Relaxed structures from a DFT study of Pd on C's site in SiC (F-43m)

They can include metastable forms and reference structures, such as a clean host or a free molecule. Learned potentials proposed many of the starting structures, and made any amorphous part.

A periodic cell (C35PdSi36, charge -2), relaxed in r2SCAN:
72
Lattice="0 -4.3567 8.7134 8.7134 0 4.3567 -4.3567 8.7134 0" pbc="T T T"
C -1.114 3.273 1.098
Si 2.181 4.347 2.188
Si -2.195 4.361 2.186
Si 0.005 6.483 2.189
Si 2.267 -0.075 2.293
Si -0.079 2.208 2.257
C 1.076 -1.121 3.291
C -1.098 1.073 3.302
C 3.309 1.073 3.326
C 1.088 3.272 3.293
C -1.097 5.418 3.276
C 3.263 5.428 3.267
C 1.089 7.593 3.265
Si 4.196 8.607 4.264
Si 0.001 -0.004 4.377
Si 4.382 -0.015 4.381
Si 2.186 2.167 4.369
Si 6.537 2.16 4.361
Si 4.351 4.35 4.354
Si -0.014 4.359 4.388
Si -2.176 6.499 4.373
Si 2.165 6.487 4.356
C 3.271 -1.106 5.408
C 1.099 1.083 5.447
C -1.097 3.251 5.449
C 3.27 3.264 5.445
C 1.088 5.44 5.449
C 5.43 5.434 5.449
C 3.233 7.57 5.447
C 5.465 1.077 5.457
C -3.276 5.422 5.459
Si -0.023 -2.207 6.533
Si 4.362 -2.171 6.534
Si 2.225 0.004 6.526
Si 6.561 0.001 6.536
Si -0.004 2.163 6.536
Si 4.364 2.176 6.531
Si -2.191 4.331 6.539
Si 2.178 4.354 6.536
Si 4.34 6.511 6.536
C 1.027 -1.077 7.598
C 5.498 -1.098 7.619
C -1.096 1.083 7.628
C 3.277 1.122 7.619
C -3.292 3.223 7.608
C 1.084 3.255 7.627
C 5.454 3.256 7.633
C -1.065 5.371 7.583
C 3.267 5.423 7.63
Si 2.678 -1.695 8.248
Si 6.541 -2.198 8.712
Si -0.015 0.002 8.722
Si 4.383 0.019 8.676
Si -2.189 2.157 8.719
Si 2.181 2.167 8.706
Si 6.536 2.16 8.731
Si -0.021 4.334 8.719
Si 4.351 4.342 8.717
Pd 1.342 -3.058 9.499
C 5.418 -3.283 9.787
C 7.62 -1.106 9.807
C 1.1 1.063 9.802
C 5.452 1.082 9.8
C -1.079 3.214 9.82
C 3.26 3.248 9.8
C 3.333 -1.039 9.861
Si 4.356 -2.197 10.901
Si 6.537 -0.003 10.891
Si 4.342 2.134 10.869
Si 2.142 4.332 10.856
C 7.55 -3.293 11.924
C 5.454 -1.101 11.986

A periodic cell (C35PdSi36), relaxed in r2SCAN:
72
Lattice="0 -4.3567 8.7134 8.7134 0 4.3567 -4.3567 8.7134 0" pbc="T T T"
C -1.13 3.281 1.102
Si 2.167 4.349 2.197
Si -2.209 4.365 2.198
Si 0.004 6.505 2.197
Si 2.247 -0.108 2.295
Si -0.124 2.256 2.307
C 1.063 -1.118 3.299
C -1.125 1.081 3.314
C 3.28 1.085 3.297
C 1.081 3.281 3.305
C -1.101 5.43 3.282
C 3.256 5.438 3.275
C 1.088 7.606 3.27
Si 4.242 8.604 4.286
Si -0.012 -0.004 4.383
Si 4.372 -0.013 4.365
Si 2.174 2.18 4.37
Si 6.518 2.176 4.366
Si 4.345 4.35 4.358
Si -0.016 4.361 4.392
Si -2.183 6.514 4.377
Si 2.161 6.509 4.358
C 3.267 -1.094 5.409
C 1.089 1.091 5.449
C 3.262 3.268 5.447
C 5.447 1.084 5.462
C -1.1 3.255 5.454
C -3.279 5.43 5.465
C 1.092 5.449 5.453
C 5.425 5.445 5.456
C 3.24 7.595 5.455
Si -0.02 -2.189 6.539
Si 4.368 -2.151 6.535
Si 2.212 0.008 6.528
Si 6.538 -0.004 6.548
Si -0.009 2.173 6.545
Si 4.354 2.194 6.54
Si -2.191 4.331 6.542
Si 2.17 4.347 6.545
Si 4.337 6.521 6.549
C 1.022 -1.065 7.598
C 5.491 -1.096 7.628
C -1.103 1.085 7.633
C 3.269 1.127 7.624
C -3.29 3.233 7.615
C 1.079 3.255 7.631
C 5.441 3.264 7.64
C -1.051 5.377 7.582
C 3.259 5.428 7.636
Si 2.676 -1.691 8.219
Si 6.538 -2.184 8.717
Si -0.019 0.002 8.724
Si 4.362 -0.001 8.678
Si -2.194 2.165 8.72
Si 2.174 2.18 8.712
Si 6.512 2.18 8.742
Si -0.006 4.333 8.719
Si 4.342 4.341 8.725
Pd 1.33 -2.994 9.551
C 5.428 -3.277 9.8
C 7.612 -1.099 9.815
C 1.087 1.072 9.807
C 5.43 1.083 9.81
C -1.084 3.229 9.817
C 3.254 3.256 9.812
C 3.299 -1.065 9.87
Si 4.361 -2.186 10.908
Si 6.524 -0.006 10.9
Si 4.337 2.15 10.882
Si 2.152 4.339 10.881
C 7.585 -3.277 11.972
C 5.443 -1.094 11.992

A periodic cell (C35PdSi36, charge +2), relaxed in r2SCAN:
72
Lattice="0 -4.3567 8.7134 8.7134 0 4.3567 -4.3567 8.7134 0" pbc="T T T"
Pd 1.087 1.092 1.083
C -1.124 3.304 1.08
Si -2.215 4.389 2.191
Si 0.031 6.493 2.183
Si 2.377 -0.202 2.377
Si -0.197 2.376 2.375
C 1.077 -1.127 3.307
C -1.12 1.082 3.304
C 3.306 1.096 3.299
C 1.104 3.3 3.299
C -1.09 5.441 3.276
C 3.267 5.435 3.264
C 1.092 7.612 3.265
Si 2.155 6.494 4.346
Si 0 0.003 4.377
Si 4.396 -0.011 4.385
Si 2.184 2.183 4.37
Si 6.519 2.18 4.359
Si -0.01 4.374 4.39
Si 4.356 4.352 4.355
Si -2.171 6.502 4.396
C 3.277 -1.091 5.447
C 1.085 1.104 5.434
C 3.274 3.266 5.445
C 1.103 5.436 5.449
C 5.431 5.456 5.442
C 5.458 1.094 5.459
C -1.093 3.266 5.453
C -3.274 5.429 5.46
C 3.232 7.59 5.456
Si -0.003 -2.18 6.518
Si 2.192 0.037 6.5
Si 6.529 0.005 6.538
Si -0.002 2.18 6.538
Si 4.36 2.186 6.537
Si 2.188 4.348 6.54
Si -2.184 4.35 6.53
Si 0.039 6.545 6.512
Si 4.351 6.52 6.539
C 1.08 -1.055 7.584
C 5.453 -1.089 7.622
C -1.09 1.086 7.621
C 3.274 1.09 7.618
C -3.262 3.227 7.594
C 1.091 3.261 7.62
C 5.442 3.271 7.631
C -1.057 5.433 7.589
C 3.266 5.442 7.627
Si 2.378 -1.981 8.511
Si 6.54 -2.178 8.709
Si 0.001 0.014 8.71
Si 4.387 0.025 8.697
Si -2.181 2.157 8.713
Si 2.18 2.173 8.704
Si 6.506 2.194 8.748
Si 0.016 4.35 8.706
Si 4.347 4.354 8.716
C 5.437 -3.267 9.785
C 3.307 -1.062 9.811
C 7.621 -1.091 9.802
C 1.103 1.071 9.795
C 5.447 1.083 9.812
C -1.054 3.226 9.789
C 3.261 3.258 9.799
Si 4.379 -2.181 10.888
Si 2.183 0.004 10.887
Si 6.538 -0.006 10.897
Si 4.341 2.141 10.861
Si 2.146 4.343 10.855
C 7.585 -3.259 11.946
C 5.446 -1.09 11.982
Si 4.154 4.155 12.87

A periodic cell (C35PdSi36, charge -4, atomic moments summing to 0.6 μB), relaxed in r2SCAN:
72
Lattice="0 -4.3567 8.7134 8.7134 0 4.3567 -4.3567 8.7134 0" pbc="T T T"
Pd 0.778 0.861 0.903
C -1.115 3.33 1.1
Si -2.2 4.394 2.192
Si 0.01 6.512 2.179
Si 2.295 -0.044 2.255
Si -0.136 2.304 2.341
C 1.104 -1.093 3.296
C 3.308 1.104 3.303
C 1.104 3.309 3.307
C -1.089 5.448 3.281
C 3.269 5.403 3.264
C 1.047 7.624 3.263
C -1.139 1.096 3.352
Si 2.191 6.536 4.324
Si 0.001 0.015 4.37
Si 4.377 0.008 4.385
Si 2.186 2.189 4.372
Si 6.549 2.196 4.373
Si 0.004 4.379 4.382
Si 4.356 4.356 4.366
Si -2.167 6.527 4.389
C 1.097 1.098 5.443
C -1.085 3.271 5.447
C 1.115 5.457 5.425
C 5.43 5.463 5.447
C 3.279 -1.084 5.455
C 5.471 1.098 5.456
C 3.275 3.267 5.46
C -3.266 5.44 5.459
C 3.241 7.598 5.508
Si 0.007 -2.162 6.526
Si 2.189 0.019 6.524
Si 0.002 2.182 6.529
Si 4.369 2.178 6.54
Si -2.16 4.362 6.528
Si 2.18 4.378 6.525
Si 0.042 6.537 6.511
Si 4.36 6.54 6.55
Si 6.545 0.023 6.557
C 1.101 -1.072 7.617
C 5.449 -1.084 7.621
C -1.081 1.084 7.622
C 3.276 1.084 7.621
C -3.203 3.208 7.563
C 1.09 3.268 7.613
C 5.444 3.274 7.63
C -1.035 5.445 7.572
C 3.271 5.452 7.628
Si 2.29 -2.144 8.642
Si 6.533 -2.178 8.716
Si 0.008 0.014 8.721
Si 4.371 0.009 8.712
Si -2.165 2.17 8.718
Si 2.177 2.172 8.696
Si 0.009 4.364 8.704
Si 4.357 4.367 8.71
Si 6.502 2.186 8.762
C 3.259 3.265 9.747
C 5.439 -3.273 9.791
C 3.292 -1.08 9.806
C 7.625 -1.082 9.798
C 1.11 1.08 9.804
C 5.417 1.082 9.816
C -1.051 3.239 9.798
Si 4.373 -2.178 10.884
Si 2.189 -0.008 10.886
Si 6.526 0.011 10.884
Si 4.315 2.169 10.876
Si 2.165 4.328 10.864
C 7.568 -3.204 11.911
C 5.45 -1.088 11.987
Si 3.9 3.898 12.578

A periodic cell (C35PdSi36, charge -3, atomic moments summing to 0.4 μB), relaxed in r2SCAN:
72
Lattice="0 -4.3567 8.7134 8.7134 0 4.3567 -4.3567 8.7134 0" pbc="T T T"
Pd 0.8 0.864 0.89
C -1.116 3.324 1.099
Si -2.193 4.39 2.19
Si 0.004 6.512 2.176
Si 2.298 -0.047 2.263
Si -0.132 2.295 2.329
C 1.102 -1.097 3.299
C -1.135 1.098 3.347
C 3.313 1.105 3.301
C 1.103 3.304 3.306
C -1.09 5.447 3.279
C 3.267 5.404 3.263
C 1.047 7.62 3.263
Si 2.195 6.534 4.324
Si -0.006 0.014 4.37
Si 4.373 0.007 4.382
Si 2.194 2.188 4.369
Si 6.549 2.194 4.375
Si -0.005 4.375 4.382
Si 4.35 4.358 4.364
Si -2.159 6.526 4.39
C 1.097 1.1 5.442
C -1.088 3.271 5.448
C 1.113 5.454 5.424
C 3.28 -1.084 5.453
C 5.468 1.096 5.461
C 3.275 3.267 5.457
C -3.267 5.44 5.46
C 5.431 5.462 5.45
C 3.235 7.596 5.504
Si -0.003 -2.165 6.529
Si 2.198 0.018 6.52
Si -0.009 2.183 6.53
Si 4.359 2.179 6.539
Si -2.156 4.363 6.532
Si 2.189 4.374 6.522
Si 0.033 6.537 6.51
Si 4.351 6.544 6.545
Si 6.553 0.019 6.554
C 1.1 -1.068 7.611
C 5.448 -1.084 7.621
C -1.08 1.084 7.628
C 3.276 1.083 7.622
C -3.204 3.211 7.572
C 1.091 3.268 7.612
C 5.442 3.275 7.631
C -1.033 5.446 7.572
C 3.27 5.454 7.627
Si 2.301 -2.129 8.636
Si 6.54 -2.176 8.718
Si 0.002 0.009 8.723
Si 4.364 0.009 8.715
Si -2.161 2.171 8.722
Si 2.185 2.173 8.7
Si 0.001 4.362 8.704
Si 4.346 4.367 8.712
Si 6.513 2.187 8.761
C 5.438 -3.274 9.787
C 3.297 -1.078 9.808
C 7.623 -1.081 9.8
C 1.11 1.079 9.804
C 5.419 1.089 9.815
C -1.053 3.242 9.8
C 3.258 3.267 9.753
Si 4.371 -2.177 10.884
Si 2.193 -0.012 10.885
Si 6.533 0.013 10.887
Si 4.309 2.171 10.88
Si 2.166 4.33 10.866
C 7.561 -3.205 11.914
C 5.451 -1.083 11.988
Si 3.896 3.902 12.585

A periodic cell (C35PdSi36, charge -3, atomic moments summing to 1 μB), relaxed in r2SCAN:
72
Lattice="0 -4.3567 8.7134 8.7134 0 4.3567 -4.3567 8.7134 0" pbc="T T T"
C -1.128 3.29 1.083
Si -0.086 2.233 2.23
Si 2.173 4.344 2.185
Si -2.202 4.361 2.182
Si 0.027 6.486 2.19
Si 2.317 -0.206 2.364
C 1.063 -1.165 3.329
C -1.105 1.081 3.289
C 3.307 1.077 3.322
C 1.084 3.281 3.283
C -1.091 5.419 3.275
C 3.263 5.43 3.27
C 1.103 7.599 3.267
Si 4.272 8.654 4.312
Si -0.001 -0.002 4.366
Si 4.386 -0.023 4.376
Si 2.173 2.18 4.354
Si 6.524 2.173 4.359
Si 4.356 4.346 4.357
Si -0.004 4.356 4.382
Si -2.178 6.491 4.384
Si 2.168 6.505 4.363
C 3.268 -1.102 5.414
C 1.09 1.103 5.421
C -1.099 3.253 5.443
C 3.265 3.262 5.441
C 5.43 5.44 5.447
C 3.252 7.596 5.45
C 5.46 1.079 5.456
C -3.274 5.414 5.47
C 1.09 5.446 5.452
Si -0.019 -2.187 6.52
Si 4.36 -2.162 6.544
Si 2.199 0.025 6.499
Si 6.544 -0.003 6.541
Si -0.001 2.172 6.527
Si 4.368 2.185 6.529
Si -2.195 4.321 6.537
Si 2.166 4.349 6.533
Si 4.346 6.516 6.541
C 1.013 -1.01 7.522
C 5.486 -1.101 7.621
C -1.105 1.087 7.615
C 3.269 1.121 7.61
C -3.29 3.23 7.616
C 1.086 3.25 7.622
C 5.449 3.26 7.628
C -1.068 5.371 7.586
C 3.263 5.42 7.628
Si 2.569 -1.719 8.245
Si 6.531 -2.195 8.707
Si -0.015 0.005 8.704
Si 4.359 -0.009 8.669
Si -2.191 2.162 8.715
Si 2.176 2.171 8.707
Si 6.52 2.166 8.724
Si -0.004 4.324 8.717
Si 4.359 4.34 8.719
Pd 1.445 -3.107 9.634
C 5.427 -3.286 9.793
C 7.611 -1.102 9.793
C 1.105 1.054 9.795
C 5.436 1.077 9.794
C -1.045 3.182 9.806
C 3.262 3.248 9.802
C 3.302 -1.068 9.857
Si 4.358 -2.198 10.898
Si 6.522 -0.006 10.88
Si 4.35 2.145 10.874
Si 2.157 4.336 10.87
C 7.585 -3.281 11.951
C 5.447 -1.101 11.978

A periodic cell (C35PdSi36, charge -1, atomic moments summing to 0.3 μB), relaxed in r2SCAN:
72
Lattice="0 -4.3567 8.7134 8.7134 0 4.3567 -4.3567 8.7134 0" pbc="T T T"
C -1.122 3.277 1.097
Si 2.178 4.343 2.189
Si -2.199 4.363 2.189
Si 0.011 6.491 2.189
Si 2.263 -0.1 2.292
Si -0.103 2.229 2.276
C 1.072 -1.124 3.292
C -1.11 1.075 3.306
C 3.298 1.075 3.308
C 1.086 3.271 3.294
C -1.094 5.423 3.275
C 3.264 5.43 3.267
C 1.094 7.597 3.265
Si 4.232 8.611 4.279
Si -0.003 -0.009 4.376
Si 4.38 -0.018 4.37
Si 2.182 2.169 4.366
Si 6.531 2.164 4.361
Si 4.35 4.346 4.353
Si -0.013 4.356 4.385
Si -2.178 6.502 4.372
Si 2.168 6.496 4.355
C 3.272 -1.104 5.404
C 1.095 1.083 5.443
C -1.095 3.248 5.448
C 3.27 3.26 5.442
C 1.095 5.44 5.446
C 5.429 5.437 5.448
C 3.243 7.584 5.446
C 5.46 1.077 5.456
C -3.275 5.421 5.459
Si -0.019 -2.201 6.531
Si 4.369 -2.166 6.529
Si 2.219 0.002 6.521
Si 6.553 -0.005 6.539
Si -0.005 2.164 6.538
Si 4.361 2.179 6.532
Si -2.188 4.325 6.536
Si 2.178 4.346 6.536
Si 4.341 6.513 6.538
C 1.026 -1.074 7.594
C 5.497 -1.102 7.619
C -1.098 1.079 7.627
C 3.274 1.119 7.618
C -3.287 3.226 7.611
C 1.086 3.25 7.624
C 5.45 3.256 7.631
C -1.054 5.368 7.578
C 3.267 5.422 7.628
Si 2.678 -1.698 8.223
Si 6.543 -2.195 8.71
Si -0.014 -0.001 8.721
Si 4.373 0 8.674
Si -2.186 2.157 8.718
Si 2.181 2.17 8.706
Si 6.525 2.167 8.734
Si -0.008 4.329 8.715
Si 4.35 4.337 8.716
Pd 1.347 -3.024 9.531
C 5.429 -3.283 9.791
C 7.618 -1.106 9.806
C 1.099 1.062 9.802
C 5.442 1.076 9.801
C -1.076 3.217 9.815
C 3.262 3.248 9.803
C 3.313 -1.063 9.861
Si 4.362 -2.197 10.9
Si 6.531 -0.01 10.892
Si 4.344 2.14 10.872
Si 2.153 4.332 10.865
C 7.574 -3.289 11.947
C 5.45 -1.103 11.987

A periodic cell (C35PdSi36, charge +1, atomic moments summing to 0.4 μB), relaxed in r2SCAN:
72
Lattice="0 -4.3567 8.7134 8.7134 0 4.3567 -4.3567 8.7134 0" pbc="T T T"
C -1.12 3.287 1.094
Si -2.206 4.374 2.193
Si 2.172 4.36 2.187
Si 0.012 6.507 2.189
Si 2.266 -0.126 2.31
Si -0.132 2.271 2.311
C 1.069 -1.121 3.303
C -1.123 1.083 3.309
C 3.286 1.089 3.293
C 1.088 3.286 3.294
C -1.095 5.439 3.279
C 3.262 5.439 3.269
C 1.09 7.611 3.268
Si 4.225 8.586 4.268
Si -0.009 -0.001 4.377
Si 4.381 -0.005 4.368
Si 2.178 2.186 4.364
Si 6.522 2.179 4.363
Si -0.012 4.365 4.383
Si 4.351 4.354 4.358
Si -2.181 6.511 4.381
Si 2.164 6.507 4.352
C 3.272 -1.091 5.426
C 1.085 1.102 5.437
C 3.267 3.268 5.446
C 1.099 5.443 5.443
C 5.452 1.089 5.458
C -1.096 3.263 5.452
C -3.276 5.433 5.463
C 5.43 5.449 5.451
C 3.235 7.594 5.456
Si -0.014 -2.187 6.529
Si 2.198 0.036 6.501
Si 6.535 0.003 6.541
Si -0.006 2.18 6.541
Si 4.361 2.193 6.535
Si -2.192 4.341 6.534
Si 2.179 4.35 6.54
Si 4.342 6.522 6.544
Si 0.036 6.552 6.51
C 5.47 -1.09 7.625
C 1.047 -1.05 7.583
C -1.097 1.09 7.629
C 3.272 1.111 7.62
C -3.279 3.237 7.612
C 1.086 3.261 7.626
C 5.442 3.27 7.635
C -1.048 5.401 7.579
C 3.261 5.436 7.632
Si 2.614 -1.748 8.278
Si 6.538 -2.182 8.715
Si -0.011 0.012 8.721
Si 4.387 0.027 8.693
Si -2.189 2.166 8.72
Si 2.176 2.179 8.711
Si 6.515 2.188 8.741
Si 0.007 4.342 8.718
Si 4.346 4.349 8.721
Pd 1.3 -3.049 9.587
C 5.434 -3.271 9.797
C 3.31 -1.053 9.845
C 7.615 -1.093 9.81
C 1.093 1.075 9.802
C 5.443 1.092 9.813
C -1.076 3.237 9.808
C 3.259 3.259 9.806
Si 4.371 -2.184 10.901
Si 6.531 -0.002 10.901
Si 4.342 2.154 10.877
Si 2.155 4.343 10.875
C 7.591 -3.271 11.967
C 5.445 -1.091 11.989

A periodic cell (C35PdSi36, charge +1, atomic moments summing to 0.4 μB), relaxed in r2SCAN:
72
Lattice="0 -4.3567 8.7134 8.7134 0 4.3567 -4.3567 8.7134 0" pbc="T T T"
Pd 1.08 1.278 1.099
C -1.136 3.303 1.076
Si -2.217 4.385 2.193
Si 0.022 6.502 2.182
Si 2.316 -0.155 2.307
Si -0.281 2.405 2.455
C 1.079 -1.123 3.294
C -1.159 1.061 3.338
C 3.298 1.087 3.288
C 1.109 3.295 3.303
C -1.091 5.44 3.273
C 3.266 5.431 3.264
C 1.094 7.609 3.263
Si 2.169 6.505 4.343
Si -0.005 -0.01 4.372
Si 4.386 -0.015 4.371
Si 2.187 2.176 4.362
Si 6.522 2.172 4.356
Si 4.354 4.346 4.353
Si -0.011 4.371 4.386
Si -2.173 6.511 4.382
C 3.278 -1.096 5.441
C 1.086 1.096 5.429
C 3.274 3.259 5.443
C 1.114 5.438 5.436
C 5.427 5.455 5.442
C 5.456 1.085 5.457
C -1.091 3.259 5.451
C -3.27 5.427 5.457
C 3.236 7.592 5.453
Si -0.004 -2.189 6.524
Si 2.195 0.027 6.501
Si 6.528 -0.008 6.541
Si -0.001 2.176 6.538
Si 4.359 2.181 6.537
Si -2.179 4.341 6.532
Si 2.19 4.344 6.536
Si 0.047 6.538 6.502
Si 4.344 6.525 6.54
C 1.079 -1.064 7.58
C 5.45 -1.097 7.623
C -1.086 1.079 7.622
C 3.275 1.084 7.618
C -3.264 3.231 7.602
C 1.098 3.252 7.618
C 5.437 3.266 7.632
C -1.021 5.413 7.556
C 3.264 5.438 7.627
Si 2.448 -1.97 8.448
Si 6.539 -2.182 8.709
Si 0.003 0.004 8.711
Si 4.387 0.018 8.698
Si -2.179 2.159 8.709
Si 2.185 2.169 8.704
Si 0.017 4.337 8.701
Si 4.345 4.349 8.716
Si 6.496 2.188 8.756
C 5.44 -3.277 9.788
C 3.314 -1.068 9.816
C 7.62 -1.1 9.807
C 1.102 1.067 9.797
C 5.436 1.084 9.827
C -1.057 3.225 9.789
C 3.263 3.254 9.802
Si 4.376 -2.189 10.89
Si 2.184 -0.005 10.888
Si 6.537 -0.011 10.899
Si 4.341 2.151 10.879
Si 2.159 4.339 10.867
C 7.598 -3.27 11.958
C 5.446 -1.098 11.982
Si 4.223 4.206 12.941

A periodic cell (C71PdSi72), relaxed in r2SCAN:
144
Lattice="-8.7134 -6.535 6.535 -8.7134 -6.535 -6.535 8.7134 -6.535 6.535" pbc="T T T"
Si -6.461 -6.639 -4.251
C -5.445 -9.807 -3.261
C -7.634 -7.651 -3.241
C -5.427 -5.45 -3.239
Si -13.05 -10.853 -2.196
Si -10.871 -8.71 -2.182
Si -6.534 -8.736 -2.158
Si -8.715 -6.535 -2.161
Si -4.338 -6.545 -2.156
C -5.441 -11.979 -1.087
C -11.927 -9.798 -1.094
C -7.626 -9.812 -1.08
C -3.266 -9.802 -1.092
C -9.796 -7.62 -1.084
C -5.446 -7.632 -1.086
C -3.264 -5.446 -1.08
Si -0.1 -0.101 -0.076
Si -8.71 -13.071 0.007
Si -10.877 -10.891 -0.001
Si -6.533 -10.896 0.004
Si -2.187 -10.891 -0.002
Si -8.717 -8.719 0.005
Si -4.354 -8.715 0.002
Si -0.009 -8.704 0.002
Si -6.534 -6.54 0.004
Si -2.174 -6.532 0.004
Si -4.358 -4.36 0.006
Si -2.192 -2.198 -0.007
C -9.801 -14.16 1.094
C -5.441 -14.15 1.085
C -11.983 -11.985 1.088
C -7.621 -11.979 1.089
C -3.264 -11.981 1.089
C -9.801 -9.806 1.097
C -5.442 -9.804 1.087
C -1.115 -9.785 1.095
C -7.624 -7.629 1.089
C -3.272 -7.619 1.088
C 1.092 -7.627 1.088
C -5.447 -5.452 1.088
C -1.08 -5.449 1.091
C -3.262 -3.277 1.087
C 1.091 -3.271 1.092
C -1.108 -1.113 1.097
Si -8.707 -15.246 2.181
Si -10.888 -13.073 2.181
Si -6.533 -13.064 2.174
Si -2.187 -13.072 2.181
Si -13.057 -10.897 2.189
Si -8.712 -10.898 2.179
Si -4.356 -10.889 2.177
Si -10.895 -8.714 2.172
Si -6.533 -8.718 2.174
Si -2.196 -8.694 2.19
Si 2.177 -8.703 2.188
Si -8.711 -6.538 2.177
Si -4.356 -6.531 2.182
Si 0.004 -6.537 2.182
Si -2.169 -4.363 2.177
Si 2.179 -4.362 2.185
Si -0.002 -2.195 2.18
Si -0.102 -10.817 2.286
C -11.978 -14.163 3.273
C -3.264 -14.159 3.267
C -7.617 -14.146 3.259
C -9.804 -11.982 3.268
C -5.442 -11.973 3.26
C -1.113 -11.989 3.294
C -11.976 -9.805 3.274
C -7.621 -9.81 3.261
C -3.27 -9.8 3.272
C 1.088 -9.786 3.297
C -9.803 -7.629 3.262
C -5.446 -7.631 3.261
C -1.088 -7.623 3.273
C 3.268 -7.621 3.272
C -3.256 -5.445 3.26
C 1.091 -5.449 3.273
C -1.082 -3.273 3.265
Si -6.494 -15.231 4.336
Si -8.722 -8.735 4.337
Si -6.537 -6.55 4.345
Si -10.882 -15.25 4.358
Si -8.71 -13.07 4.353
Si -4.351 -13.051 4.35
Si -10.89 -10.897 4.359
Si -6.534 -10.897 4.355
Si -2.193 -10.884 4.379
Si 2.181 -10.891 4.371
Si -4.36 -8.71 4.36
Si -0.004 -8.694 4.38
Si 4.356 -8.716 4.356
Si -2.178 -6.531 4.359
Si 2.183 -6.534 4.362
Si -0.002 -4.363 4.362
Si 4.36 -4.361 4.357
C -7.685 -16.3 5.405
C -9.805 -14.154 5.448
C -5.438 -14.109 5.439
C -7.627 -11.978 5.445
C 1.093 -11.982 5.448
C -9.802 -9.808 5.445
C -5.446 -9.804 5.446
C 3.27 -9.803 5.45
C -7.629 -7.654 5.429
C -3.261 -7.632 5.448
C 5.445 -7.628 5.444
C -5.404 -5.51 5.402
C -3.266 -11.976 5.454
C -1.088 -9.8 5.452
C 1.096 -7.619 5.457
C -1.085 -5.454 5.452
Si -6.032 -16.927 6.031
Si -4.337 -15.231 6.494
Si -6.532 -13.058 6.531
Si -2.172 -13.065 6.538
Si -8.713 -10.897 6.534
Si -4.361 -10.896 6.538
Si 0.003 -10.889 6.54
Si -6.536 -8.726 6.535
Si -2.174 -8.713 6.54
Si 2.184 -8.713 6.542
Si -4.346 -6.55 6.537
Si 4.358 -6.535 6.533
Pd -7.351 -18.24 7.357
C -3.259 -14.149 7.618
C -5.449 -11.979 7.631
C -1.08 -11.98 7.624
C -3.263 -9.811 7.623
C 1.09 -9.802 7.624
C -5.428 -7.654 7.631
C -5.408 -16.304 7.686
Si -4.358 -13.073 8.707
Si -2.172 -10.896 8.709
Si 2.183 -10.891 8.705
Si -4.338 -8.736 8.725
Si 4.363 -8.709 8.696
C -3.271 -11.981 9.794
C 1.091 -11.983 9.805
C -1.091 -9.804 9.796
C 3.276 -9.797 9.751
Si -2.196 -13.082 10.871
Si -0.009 -10.894 10.879
C -1.115 -11.985 11.963
